Relaxed structures: Ga5P3As2

Films of Ga5P3As2 with (010) faces were cut to different thicknesses. Each has the bulk's composition, and bare surfaces. Indices refer to the conventional cell of the ordered crystal (Cm). On the cubic axes of the simpler crystal in which P and As aren't told apart, (010) is of the type {110}. The in-plane lattice was held at the bulk's, and all atoms relaxed.

Ga5P3As2 (Cm), relaxed in HSE06:
{"group": "Cm", "cell": {"a": 13.016, "b": 3.926, "c": 9.61, "beta": 119.52}, "sites": [["As", "2a", 0.0983, 0.5, 0.6456], ["As", "2a", 0.2011, 0, 0.0538], ["Ga", "2a", 0.0999, 0.5, 0.3914], ["Ga", "2a", 0.2033, 0, 0.8006], ["Ga", "2a", 0.3058, 0.5, 0.2097], ["Ga", "2a", 0.3955, 0, 0.6005], ["Ga", "2a", 0.4956, 0.5, 0.9978], ["P", "2a", 0.0004, 0, 0.2478], ["P", "2a", 0.3001, 0.5, 0.4526], ["P", "2a", 0.4, 0, 0.8503]]}

The (010) surface of Ga5P3As2 (Cm), 3.9 Å film, relaxed in HSE06:
20
Lattice="11.7623 0.0059 0 -2.6083 9.2506 0 0 0 14.953" pbc="T T F"
As 2.831 3.18 6.171
As 9.323 5.018 6.176
P -1.102 8.723 6.325
P 8.021 1.303 6.374
P 4.136 6.886 6.379
Ga 3.066 0.979 7.18
Ga 9.603 2.816 7.17
Ga 4.411 4.72 7.192
Ga -0.84 6.561 7.158
Ga 5.67 8.41 7.255
Ga 1.093 3.782 7.698
Ga 11.597 0.098 7.761
Ga 6.345 1.939 7.795
Ga 7.644 5.607 7.773
Ga 2.417 7.438 7.783
P -0.441 2.258 8.574
P 6.083 4.1 8.628
P 0.836 5.925 8.579
As 4.745 0.39 8.777
As 7.408 7.808 8.782

The (010) surface of Ga5P3As2 (Cm), 3.9 Å film, relaxed in PBEsol:
20
Lattice="11.7076 0.0061 0 -2.5959 9.2076 0 0 0 14.953" pbc="T T F"
As 2.822 3.164 6.165
As 9.284 4.992 6.166
P -1.093 8.681 6.316
P 7.987 1.296 6.364
P 4.121 6.853 6.368
Ga 3.048 0.976 7.195
Ga 9.554 2.805 7.184
Ga 4.387 4.699 7.206
Ga -0.84 6.531 7.171
Ga 5.639 8.373 7.266
Ga 11.539 0.099 7.747
Ga 1.083 3.766 7.687
Ga 6.311 1.931 7.783
Ga 7.604 5.583 7.758
Ga 2.403 7.406 7.769
P -0.435 2.246 8.585
P 6.059 4.08 8.637
P 0.836 5.897 8.589
As 4.728 0.385 8.787
As 7.378 7.771 8.788

The (010) surface of Ga5P3As2 (Cm), 3.9 Å film, relaxed in r2SCAN:
20
Lattice="11.7391 0.0034 0 -2.6051 9.2283 0 0 0 14.953" pbc="T T F"
As 2.825 3.171 6.181
As 9.304 5.003 6.185
P -1.101 8.701 6.333
P 8.006 1.298 6.381
P 4.127 6.868 6.386
Ga 3.059 0.976 7.182
Ga 9.582 2.808 7.172
Ga 4.401 4.708 7.195
Ga -0.841 6.545 7.16
Ga 5.656 8.388 7.256
Ga 1.089 3.772 7.697
Ga 11.573 0.095 7.758
Ga 6.331 1.932 7.793
Ga 7.627 5.592 7.771
Ga 2.41 7.421 7.781
P -0.44 2.252 8.567
P 6.071 4.088 8.62
P 0.834 5.911 8.572
As 4.737 0.387 8.768
As 7.392 7.787 8.772

The (010) surface of Ga5P3As2 (Cm), 5.9 Å film, relaxed in HSE06:
30
Lattice="11.7623 0.0059 0 -2.6083 9.2506 0 0 0 16.9061" pbc="T T F"
As 2.572 3.286 6.215
As 9.156 5.071 6.213
P 7.84 1.403 6.325
P 3.922 6.931 6.324
P -1.307 8.78 6.32
Ga 3.041 0.986 6.814
Ga 9.642 2.782 6.85
Ga 5.637 8.42 6.838
Ga 4.426 4.72 6.853
Ga -0.807 6.567 6.853
As 4.757 0.394 8.453
Ga 6.776 1.819 8.453
P -0.466 2.235 8.453
Ga 1.468 3.654 8.453
P 6.067 4.109 8.453
Ga 8.06 5.433 8.453
P 0.828 5.961 8.453
Ga 2.837 7.271 8.453
As 7.372 7.808 8.453
Ga -2.352 9.201 8.453
Ga 3.041 0.986 10.092
Ga 9.642 2.782 10.056
Ga 4.426 4.72 10.053
Ga -0.807 6.567 10.053
Ga 5.637 8.42 10.068
P 7.84 1.403 10.581
P 3.922 6.931 10.582
P -1.307 8.78 10.586
As 2.572 3.286 10.691
As 9.156 5.071 10.693

The (010) surface of Ga5P3As2 (Cm), 5.9 Å film, relaxed in PBEsol:
30
Lattice="11.7076 0.0061 0 -2.5959 9.2076 0 0 0 16.9061" pbc="T T F"
As 2.551 3.277 6.215
As 9.108 5.05 6.211
P 7.794 1.403 6.32
P 3.895 6.9 6.319
P -1.311 8.741 6.315
Ga 3.019 0.984 6.832
Ga 9.594 2.77 6.867
Ga 4.402 4.699 6.872
Ga -0.807 6.539 6.871
Ga 5.603 8.385 6.856
As 4.744 0.387 8.453
Ga 6.764 1.807 8.453
P -0.453 2.221 8.453
Ga 1.475 3.632 8.453
P 6.051 4.087 8.453
Ga 8.043 5.399 8.453
P 0.835 5.93 8.453
Ga 2.842 7.226 8.453
As 7.347 7.769 8.453
Ga -2.322 9.154 8.453
Ga 9.594 2.77 10.039
Ga 4.402 4.699 10.034
Ga -0.807 6.539 10.035
Ga 5.603 8.385 10.05
Ga 3.019 0.984 10.074
P 7.794 1.403 10.586
P 3.895 6.9 10.588
P -1.311 8.741 10.592
As 2.551 3.277 10.691
As 9.108 5.05 10.695

The (010) surface of Ga5P3As2 (Cm), 5.9 Å film, relaxed in r2SCAN:
30
Lattice="11.7391 0.0034 0 -2.6051 9.2283 0 0 0 16.9061" pbc="T T F"
As 2.568 3.277 6.221
As 9.139 5.056 6.219
P 7.825 1.398 6.329
P 3.914 6.913 6.328
P -1.305 8.758 6.324
Ga 3.033 0.984 6.817
Ga 5.623 8.398 6.842
Ga 9.621 2.774 6.853
Ga 4.415 4.708 6.857
Ga -0.807 6.551 6.857
As 4.745 0.393 8.453
Ga 6.763 1.813 8.453
P -0.466 2.23 8.453
Ga 1.464 3.645 8.453
P 6.054 4.097 8.453
Ga 8.043 5.418 8.453
P 0.826 5.946 8.453
Ga 2.83 7.253 8.453
As 7.355 7.788 8.453
Ga -2.349 9.179 8.453
Ga 4.415 4.708 10.05
Ga -0.807 6.551 10.049
Ga 3.033 0.984 10.089
Ga 9.621 2.774 10.053
Ga 5.623 8.398 10.064
P 7.825 1.398 10.577
P 3.914 6.913 10.578
P -1.305 8.758 10.582
As 2.568 3.277 10.685
As 9.139 5.056 10.688

The (010) surface of Ga5P3As2 (Cm), 7.8 Å film, relaxed in HSE06:
40
Lattice="11.7623 0.0059 0 -2.6083 9.2506 0 0 0 18.8591" pbc="T T F"
As 2.567 3.281 6.177
As 9.17 5.073 6.172
P 7.827 1.41 6.313
P 3.924 6.93 6.314
P -1.31 8.782 6.319
Ga 2.998 1.005 6.904
Ga 9.584 2.805 6.942
Ga 4.365 4.729 6.941
Ga 5.589 8.444 6.926
Ga -0.859 6.584 6.954
Ga 1.373 3.68 8.312
Ga 7.952 5.477 8.288
Ga 2.76 7.295 8.345
Ga 6.693 1.846 8.35
Ga -2.432 9.236 8.356
As 4.704 0.406 8.503
P -0.528 2.255 8.5
P 6.009 4.126 8.486
P 0.778 5.981 8.502
As 7.31 7.839 8.497
P 7.964 1.358 10.357
As 2.733 3.211 10.362
As 9.281 5.035 10.356
P 4.049 6.883 10.359
P -1.176 8.749 10.373
Ga 9.946 2.673 10.514
Ga 4.753 4.613 10.503
Ga -0.492 6.469 10.509
Ga 5.95 8.308 10.547
Ga 3.375 0.848 10.571
Ga 11.55 0.106 11.918
Ga 6.326 1.962 11.906
Ga 1.012 3.816 11.933
Ga 2.399 7.427 11.917
Ga 7.575 5.634 11.955
P 11.109 2.308 12.545
P 5.875 4.16 12.54
P 0.641 6.032 12.546
As 4.593 0.444 12.687
As 7.144 7.909 12.682

The (010) surface of Ga5P3As2 (Cm), 7.8 Å film, relaxed in PBEsol:
40
Lattice="11.7076 0.0061 0 -2.5959 9.2076 0 0 0 18.8591" pbc="T T F"
As 2.544 3.271 6.183
As 9.124 5.05 6.174
P 7.781 1.409 6.315
P 3.899 6.899 6.314
P -1.313 8.743 6.321
Ga 2.975 1.005 6.928
Ga 5.554 8.41 6.948
Ga 9.535 2.793 6.966
Ga 4.337 4.708 6.965
Ga -0.861 6.555 6.977
Ga 1.372 3.661 8.322
Ga 7.924 5.446 8.291
Ga 2.756 7.255 8.35
Ga 6.671 1.837 8.358
Ga -2.41 9.192 8.364
As 4.688 0.401 8.509
P -0.52 2.242 8.509
P 5.988 4.105 8.492
P 0.781 5.951 8.509
As 7.284 7.801 8.5
P 7.933 1.35 10.35
As 2.728 3.194 10.359
As 9.244 5.008 10.35
P 4.036 6.848 10.35
P -1.164 8.706 10.368
Ga 9.908 2.655 10.509
Ga 4.742 4.591 10.495
Ga -0.481 6.438 10.501
Ga 5.927 8.268 10.537
Ga 3.368 0.839 10.568
Ga 11.489 0.108 11.895
Ga 6.291 1.955 11.882
Ga 0.999 3.803 11.911
Ga 7.531 5.612 11.931
Ga 2.383 7.394 11.893
P 11.051 2.298 12.545
P 5.839 4.142 12.538
P 0.629 6.01 12.544
As 4.568 0.443 12.685
As 7.1 7.878 12.676

The (010) surface of Ga5P3As2 (Cm), 7.8 Å film, relaxed in r2SCAN:
40
Lattice="11.7391 0.0034 0 -2.6051 9.2283 0 0 0 18.8591" pbc="T T F"
As 2.56 3.272 6.191
As 9.15 5.058 6.185
P 7.81 1.405 6.323
P 3.914 6.913 6.323
P -1.31 8.761 6.329
Ga 2.991 1.002 6.907
Ga 9.565 2.796 6.945
Ga 4.355 4.716 6.944
Ga 5.576 8.423 6.929
Ga -0.858 6.568 6.957
Ga 1.37 3.671 8.322
Ga 7.936 5.461 8.296
Ga 6.68 1.84 8.356
Ga 2.753 7.277 8.351
Ga -2.429 9.214 8.362
As 4.695 0.404 8.499
P -0.528 2.249 8.499
P 5.996 4.115 8.483
P 0.776 5.966 8.5
As 7.295 7.818 8.492
P 7.948 1.353 10.359
As 2.728 3.202 10.367
As 9.262 5.02 10.36
P 4.039 6.865 10.36
P -1.176 8.727 10.376
Ga 9.926 2.664 10.508
Ga 4.743 4.601 10.497
Ga -0.492 6.453 10.503
Ga 5.937 8.286 10.537
Ga 3.369 0.845 10.563
Ga 11.527 0.104 11.915
Ga 6.314 1.955 11.902
Ga 1.009 3.807 11.93
Ga 2.393 7.408 11.914
Ga 7.558 5.618 11.952
P 11.086 2.3 12.536
P 5.862 4.148 12.53
P 0.638 6.018 12.536
As 4.583 0.442 12.674
As 7.127 7.888 12.668
